Relaxed structures: SrIrSi

Films of SrIrSi with (100) faces were cut to different thicknesses. Each has the bulk's composition, and bare surfaces. Indices refer to the conventional cell of the ordered crystal (P4/nmm). The in-plane lattice was held at the bulk's, and all atoms relaxed.

SrIrSi (P4/nmm), relaxed in r2SCAN:
{"group": "P4/nmm", "origin": 2, "cell": {"a": 4.093, "c": 8.853}, "sites": [["Ir", "2a", 0.25, 0.75, 0], ["Si", "2c", 0.25, 0.25, 0.139], ["Sr", "2c", 0.25, 0.25, 0.6957]]}

SrIrSi (P4/nmm), relaxed in r2SCAN+SOC:
{"group": "P4/nmm", "origin": 2, "cell": {"a": 4.092, "c": 8.826}, "sites": [["Ir", "2a", 0.25, 0.75, 0], ["Si", "2c", 0.25, 0.25, 0.1398], ["Sr", "2c", 0.25, 0.25, 0.6958]]}

The (100) surface of SrIrSi (P4/nmm), 6.1 Å film, relaxed in r2SCAN:
9
Lattice="4.0929 0 0 0 8.8531 0 0 0 17.08" pbc="T T F"
Sr 0 6.695 6.083
Si 0 0.99 6.32
Ir 2.046 8.826 6.585
Sr 2.046 2.458 8.54
Si 2.046 7.499 8.54
Ir 0 8.691 8.54
Ir 2.046 8.826 10.495
Si 0 0.99 10.76
Sr 0 6.695 10.997

The (100) surface of SrIrSi (P4/nmm), 6.1 Å film, relaxed in PBEsol:
9
Lattice="4.08 0 0 0 8.3354 0 0 0 17.08" pbc="T T F"
Sr 0 6.208 6.08
Si 0 1.025 6.367
Ir 2.04 8.314 6.62
Sr 2.04 2.482 8.54
Si 2.04 6.914 8.54
Ir 0 8.157 8.54
Ir 2.04 8.314 10.46
Si 0 1.025 10.713
Sr 0 6.208 11

The (100) surface of SrIrSi (P4/nmm), 8.2 Å film, relaxed in r2SCAN:
12
Lattice="4.0929 0 0 0 8.8531 0 0 0 19.12" pbc="T T F"
Sr 0 6.695 6.092
Si 0 0.972 6.254
Ir 2.046 8.828 6.6
Sr 2.046 2.582 8.312
Si 2.046 7.578 8.598
Ir 0 8.778 8.559
Si 0 1.275 10.522
Ir 2.046 0.076 10.561
Sr 0 6.271 10.808
Ir 0 0.025 12.52
Si 2.046 7.881 12.866
Sr 2.046 2.158 13.028

The (100) surface of SrIrSi (P4/nmm), 8.2 Å film, relaxed in PBEsol:
12
Lattice="4.08 0 0 0 8.3354 0 0 0 19.12" pbc="T T F"
Sr 0 6.252 6.063
Si 0 1.02 6.292
Ir 2.04 8.323 6.621
Sr 2.04 2.561 8.328
Si 2.04 7.029 8.604
Ir 0 8.258 8.568
Si 0 1.307 10.516
Ir 2.04 0.078 10.551
Sr 0 5.775 10.792
Ir 0 0.013 12.499
Si 2.04 7.315 12.828
Sr 2.04 2.083 13.057

The (100) surface of SrIrSi (P4/nmm), 10.2 Å film, relaxed in r2SCAN:
15
Lattice="4.0929 0 0 0 8.8531 0 0 0 21.16" pbc="T T F"
Sr 0 6.709 6.058
Si 0 0.99 6.265
Ir 2.046 8.847 6.584
Sr 2.046 2.564 8.34
Si 2.046 7.574 8.557
Ir 0 8.781 8.554
Si 0 1.199 10.58
Sr 0 6.118 10.58
Ir 2.046 8.835 10.58
Si 2.046 7.574 12.603
Ir 0 8.781 12.606
Sr 2.046 2.564 12.82
Ir 2.046 8.847 14.576
Si 0 0.99 14.895
Sr 0 6.709 15.102

The (100) surface of SrIrSi (P4/nmm), 10.2 Å film, relaxed in PBEsol:
15
Lattice="4.08 0 0 0 8.3354 0 0 0 21.16" pbc="T T F"
Sr 0 6.239 6.062
Si 0 1.021 6.296
Ir 2.04 0 6.61
Sr 2.04 2.526 8.349
Si 2.04 7.025 8.568
Ir 0 8.255 8.569
Si 0 1.22 10.58
Sr 0 5.655 10.58
Ir 2.04 8.316 10.58
Si 2.04 7.025 12.592
Ir 0 8.255 12.591
Sr 2.04 2.526 12.811
Ir 2.04 0 14.55
Si 0 1.021 14.863
Sr 0 6.239 15.098

The (100) surface of SrIrSi (P4/nmm), 12.2 Å film, relaxed in r2SCAN:
18
Lattice="4.0929 0 0 0 8.8531 0 0 0 23.1999" pbc="T T F"
Sr 0 6.692 6.07
Si 0 0.982 6.258
Ir 2.046 8.837 6.575
Sr 2.046 2.587 8.301
Ir 0 8.786 8.549
Si 2.046 7.583 8.556
Si 0 1.218 10.551
Sr 0 6.168 10.582
Ir 2.046 8.847 10.584
Ir 0 0.006 12.616
Sr 2.046 2.686 12.618
Si 2.046 7.635 12.649
Si 0 1.27 14.644
Ir 2.046 0.067 14.651
Sr 0 6.266 14.899
Ir 0 0.016 16.625
Si 2.046 7.871 16.942
Sr 2.046 2.161 17.13

The (100) surface of SrIrSi (P4/nmm), 12.2 Å film, relaxed in PBEsol:
18
Lattice="4.08 0 0 0 8.3354 0 0 0 23.1999" pbc="T T F"
Sr 0 6.232 6.064
Si 0 1.016 6.295
Ir 2.04 8.329 6.599
Sr 2.04 2.548 8.328
Si 2.04 7.033 8.563
Ir 0 8.264 8.564
Si 0 1.237 10.555
Sr 0 5.72 10.587
Ir 2.04 8.326 10.585
Ir 0 0.009 12.615
Sr 2.04 2.616 12.613
Si 2.04 7.098 12.645
Ir 2.04 0.072 14.636
Si 0 1.302 14.637
Sr 0 5.787 14.872
Ir 0 0.006 16.601
Si 2.04 7.319 16.905
Sr 2.04 2.103 17.136

The (100) surface of SrIrSi (P4/nmm), 12.2 Å film, relaxed in r2SCAN+SOC:
18
Lattice="4.0924 0 0 0 8.8281 0 0 0 23.1999" pbc="T T F"
Sr 0 6.655 6.089
Si 0 0.979 6.267
Ir 2.046 8.814 6.588
Sr 2.046 2.59 8.313
Si 2.046 7.549 8.562
Ir 0 8.763 8.555
Si 0 1.224 10.555
Sr 0 6.142 10.583
Ir 2.046 8.822 10.585
Ir 0 0.006 12.615
Sr 2.046 2.686 12.617
Si 2.046 7.605 12.645
Ir 2.046 0.066 14.645
Si 0 1.279 14.638
Sr 0 6.238 14.887
Ir 0 0.014 16.612
Si 2.046 7.849 16.933
Sr 2.046 2.173 17.111
